ZrMoSi (Fmmm)

The starting structure is that of Ta2Si (I4/mcm), with Ta replaced by equal parts of Zr and Mo in one ordered arrangement.

How was it computed?
We optimised the atoms and lattice with plane-wave PBE in GPAW, keeping the symmetry. For comparison we relaxed it with the machine-learned potential PET-OMat-S.

Computing times, on virtual CPUs of a shared server
Method | k-points | One run
PBE (GPAW) | 10×10×10 | 5.6 min on 4 CPUs
PET-OMat-S | n/a | under 1 s on 1 CPU
One run is the wall time to compute the 6-atom cell from scratch, at fixed geometry with those k-points, plus any analysis of its bands, orbitals and charges, which differs between methods.

The density of states is a broadened average over interpolated bands, and can be 20% or more from the value at the Fermi level itself.

Where are the atoms?
The crystal is orthorhombic (Fmmm). Its primitive cell in fractional coordinates:
a, b, c = 6.2, 5.225, 4.953 Å; α, β, γ = 75°, 54.49°, 50.51°
Si 0.75 0.75 0.75
Si 0.25 0.25 0.25
Zr 0.8394 0.1606 0.8394
Zr 0.1606 0.8394 0.1606
Mo 0.6589 0.6589 0.3411
Mo 0.3411 0.3411 0.6589

What does the calculation predict?
Property | PBE | PET-OMat-S
Formation energy (eV/atom) | −0.521 | −0.493
Volume per atom (Å³) | 16.54 | 16.55
Bulk modulus (GPa) | n/a | 167
Density of states at E_F (states/eV per atom) | 0.78 | n/a
Highest phonon at Γ (cm⁻¹) | 424 | 420

It has no band gap in PBE, and the states at the Fermi level are mainly Mo d and Zr d.

What is known of its stability?
At 0 K, PBE finds no imaginary vibration at the zone centre.